ScGeSe (P4/nmm)

The starting structure is a calculated one from the Alexandria database (agm002184507).

Structure relaxed by r2SCAN in our DFT code. Relaxed separately: PBEsol (our DFT code), the machine-learned potential MACE-MPA-0 and the hybrid HSE06 (our DFT code).

Computing times, on virtual CPUs of a shared AMD EPYC server
Method | k-points | One run
r2SCAN (our DFT code) | 10×10×4 | 41 s on 1 CPU
r2SCAN (VASP) | 10×10×4 | not given
PBEsol (our DFT code) | 10×10×4 | 31 s on 1 CPU
v2-sregTM (VASP) | 10×10×4 | not given
r2SCAN+SOC (our DFT code) | 10×10×4 | 86 s on 1 CPU
HSE06 (our DFT code) | 10×10×4 | 48 s on 6 CPUs
HISS (our DFT code) | 10×10×4 | 50 s on 6 CPUs
MACE-MPA-0 | n/a | under 1 s on 1 CPU
One run is the wall time to compute the 6-atom cell from scratch, at fixed geometry with those k-points, plus any analysis of its bands, orbitals and charges, which differs between methods.

HSE06 tends to make a metal's bands too wide and its moments too large, so a GGA is often nearer to measurement. The density of states is a broadened average over interpolated bands, and can be 20% or more from the value at the Fermi level itself.

Property | r2SCAN | PBEsol | MACE-MPA-0 | HSE06
Formation energy (eV/atom) | −1.185 | −1.136 | −1.086 | −1.173
Bulk modulus (GPa) | n/a | 86 | 66 | 86
Density of states within 0.4 eV of E_F (states/eV per atom) | 0.35 | 0.41 | n/a | 0.27
Shear modulus (GPa) | n/a | 55 | 48 | n/a

At 0 K, PBEsol finds no imaginary vibration at the zone centre.

Tetragonal, P4/nmm (No. 129, origin choice 1), with a = 3.694 Å, c = 8.625 Å
Sc 2c (1/2, 0, 0.282)
Ge 2a (0, 0, 0)
Se 2c (0, 1/2, 0.377)